Monoclinic TaNb7C4N4 from first principles

The starting structure is that of NbN (P-6m2), with 1/8 of the Nb replaced by Ta and 1/2 of the N replaced by C in one ordered arrangement.

We optimised the atoms and lattice with plane-wave r2SCAN in VASP, keeping the symmetry. For comparison we relaxed it with PBEsol (VASP) and the machine-learned potential MACE-MPA-0.

Computing times, on virtual CPUs of a shared AMD EPYC server
Method | k-points | One run
r2SCAN (VASP) | 6×6×8 | 4.3 min on 16 CPUs
PBEsol (VASP) | 6×6×8 | 3.3 min on 12 CPUs
r2SCAN+rVV10 (VASP) | 6×6×8 | 8.8 min on 8 CPUs
MACE-MPA-0 | n/a | under 1 s on 1 CPU
One run is the wall time to compute the 16-atom cell from scratch, at fixed geometry with those k-points, plus any analysis of its bands, orbitals and charges, which differs between methods.

The formation energy's elemental references include diamond-cubic C. The density of states is a broadened average over interpolated bands, and can be 20% or more from the value at the Fermi level itself.

{"space_group": "C2 (No. 5)", "abc_angstrom": [8.291, 10.407, 5.724], "angles": [90, 133.61, 90], "sites": [["C", "4c", 0.0002, 0.8341, 0.2499], ["C", "4c", 0.2475, 0.0827, 0.4968], ["N", "4c", 0.2539, 0.5854, 0.0029], ["N", "4c", 0.0013, 0.3315, 0.753], ["Nb", "4c", 0.2485, 0.9163, 0.25], ["Nb", "2a", 0, 0.667, 0], ["Nb", "4c", 0.252, 0.4168, 0.2531], ["Nb", "2b", 0, 0.6673, 0.5], ["Nb", "2b", 0, 0.1661, 0.5], ["Ta", "2a", 0, 0.166, 0]]}

Property | r2SCAN | PBEsol | MACE-MPA-0
Formation energy (eV/atom) | −0.847 | −0.828 | −0.607
Volume per atom (Å³) | 11.17 | 10.94 | 11.30
Bulk modulus (GPa) | n/a | n/a | 327
Density of states within 0.4 eV of E_F (states/eV per atom) | 0.51 | 0.52 | n/a

It has no band gap in r2SCAN, and the states at the Fermi level are mainly Nb d.

At 0 K, MACE-MPA-0 finds no imaginary vibration at the zone centre.